Monoclinic Sn2SiGe2 from first principles

The starting structure is that of Sn (Immm), with 2/5 of the Sn replaced by Ge and 1/5 of the Sn replaced by Si in one ordered arrangement.

How was it computed?
r2SCAN: meta-GGA DFT (VASP), gave the structure
PBEsol: plane-wave DFT (Quantum ESPRESSO), relaxed for itself
PET-OMAD-S: machine-learned potential, relaxed for itself

Computing times, on virtual CPUs of a shared Intel Xeon server
Method | k-points | One run
r2SCAN (VASP) | 11×11×4 | not given
r2SCAN (GPAW) | 11×11×4 | 2.3 min on 8 CPUs
PBEsol (Quantum ESPRESSO) | 11×11×4 | not given
TM (VASP) | 11×11×4 | not given
HSE06 (VASP) | 10×10×4 | not given
PET-OMAD-S | n/a | under 1 s on 1 CPU
One run is the wall time to compute the 5-atom cell from scratch, at fixed geometry with those k-points, plus any analysis of its bands, orbitals and charges, which differs between methods. HSE06 (VASP) takes its exact exchange from every second k-point along each axis.

The relaxed crystal lies within 0.1 Å of the higher symmetry R-3m. In a test of crystals so near a higher symmetry, about one in twenty had stopped over 1 meV per atom short of its minimum. The density of states is a broadened average over interpolated bands, and can be 20% or more from the value at the Fermi level itself.

What does the calculation predict?
Property | Method and value
Formation energy (eV/atom) | r2SCAN gives 0.316, PBEsol gives 0.142, PET-OMAD-S gives 0.134
Volume per atom (Å³) | r2SCAN gives 22.07, PBEsol gives 21.74, PET-OMAD-S gives 21.64
Bulk modulus (GPa) | PET-OMAD-S gives 64
Density of states at E_F (states/eV per atom) | r2SCAN gives 0.47, PBEsol gives 0.50

It has no band gap in r2SCAN, and the states at the Fermi level are mainly Ge p and Sn p. It has none in HSE06 either.

What is known of its stability?
At 0 K, PET-OMAD-S finds no imaginary vibration in a supercell of 80 atoms. In r2SCAN it is unstable against its elements.

Where are the atoms?
The crystal is monoclinic, C2/m (No. 12), with a = 6.694 Å, b = 3.841 Å, c = 8.874 Å, β = 104.7°. Its sites are Si 2a (0, 0, 0); Ge 4i (0.386, 0, 0.157); Sn 4i (0.209, 0, 0.625).